Computed properties of Re2RuPtSi2 (Pmn21)

The starting structure is that of MnIrSi (Pnma), with Ir replaced by equal parts of Ru and Pt and Mn replaced by Re in one ordered arrangement.

Method
VASP relaxed the cell in PBEsol, with PBE PAW potentials (Si, Ru_pv, Re, Pt), a 450 eV cutoff, Gaussian smearing of 0.1 eV. A copy was also relaxed with the machine-learned potential SevenNet-0.

Computing times, on virtual CPUs of a shared server
Method | k-points | One run
PBEsol (VASP) | 8×5×4 | 3 min on 2 CPUs
SevenNet-0 | n/a | under 1 s on 1 CPU
One run is the wall time to compute the 12-atom cell from scratch, at fixed geometry with those k-points, plus any analysis of its bands, orbitals and charges, which differs between methods.

The density of states is a broadened average over interpolated bands, and can be 20% or more from the value at the Fermi level itself.

Structure
The crystal is orthorhombic (Pmn21). Its primitive cell in extended XYZ format, in Å:
12
Lattice="3.9425 0 0 0 5.8511 0 0 0 7.0913" pbc="T T T"
Si 1.971 2.968 0.823
Si 0 5.796 6.281
Si 1.971 0.055 2.735
Si 0 2.883 4.369
Ru 0 2.283 6.612
Ru 1.971 3.568 3.067
Re 0 4.495 1.25
Re 1.971 4.185 5.83
Re 0 1.666 2.285
Re 1.971 1.356 4.795
Pt 1.971 0.595 0.478
Pt 0 5.256 4.023

Properties
Property | PBEsol | SevenNet-0
Formation energy (eV/atom) | −0.283 | −0.271
Volume per atom (Å³) | 13.63 | 14.13
Bulk modulus (GPa) | n/a | 124
Density of states within 0.4 eV of E_F (states/eV per atom) | 0.55 | n/a

It has no band gap in PBEsol, and the states at the Fermi level are mainly Re d and Ru d.

Stability
At 0 K, SevenNet-0 finds a vibration that is very soft or unstable.